Ga5PNAs2Sb (Cm)

Ga5PNAs2Sb was built from In5N2As2Sb (Cm; itself made from InAs by substitution) by replacing In by Ga, then replacing 50% of the N by P in an ordered pattern.

VASP relaxed the cell in r2SCAN, with PBE PAW potentials (N, P, Ga_d, As, Sb), a 520 eV cutoff, Gaussian smearing of 0.1 eV. A copy was also relaxed with PBEsol (VASP) and the machine-learned potential PET-OMAD-S.

Computing times, on virtual CPUs of a shared Intel Xeon server
Method | k-points | One run
r2SCAN (VASP) | 9×9×9 | 6.4 min on 16 CPUs
PBEsol (VASP) | 9×9×9 | 4.1 min on 12 CPUs
OFR2 (VASP) | 9×9×9 | 4.5 min on 12 CPUs
PET-OMAD-S | n/a | under 1 s on 1 CPU
One run is the wall time to compute the 10-atom cell from scratch, at fixed geometry with those k-points, plus any analysis of its bands, orbitals and charges, which differs between methods.

The formation energy's elemental references include orthorhombic P. The density of states is a broadened average over interpolated bands, and can be 20% or more from the value at the Fermi level itself.

Formation energy (eV/atom): r2SCAN gives −0.291, PBEsol gives −0.199, PET-OMAD-S gives −0.205
Volume per atom (Å³): r2SCAN gives 20.58, PBEsol gives 20.41, PET-OMAD-S gives 20.31
Bulk modulus (GPa): PET-OMAD-S gives 74
Density of states within 0.4 eV of E_F (states/eV per atom): r2SCAN gives 0.05, PBEsol gives 0.08

It has no band gap in r2SCAN, and the states at the Fermi level are mainly Sb p and Ga p.

At 0 K, PET-OMAD-S finds no imaginary vibration in a supercell of 40 atoms.

The crystal is monoclinic (Cm). Its primitive cell in JSON:
{"lattice_angstrom": [[0.0, -3.8936, 0.0], [-6.4349, 1.9468, 0.0289], [-1.7176, 1.9468, -8.2043]], "species": ["P", "N", "As", "As", "Ga", "Ga", "Ga", "Ga", "Ga", "Sb"], "fractional": [[0.0044, 0.0031, 0.0058], [0.7927, 0.3911, 0.1943], [0.2149, 0.5976, 0.8321], [0.3989, 0.2132, 0.5846], [0.215, 0.34, 0.0901], [0.4113, 0.9709, 0.8516], [0.6105, 0.5481, 0.6729], [0.8044, 0.1993, 0.4094], [0.9554, 0.6903, 0.2206], [0.5925, 0.7965, 0.3884]]}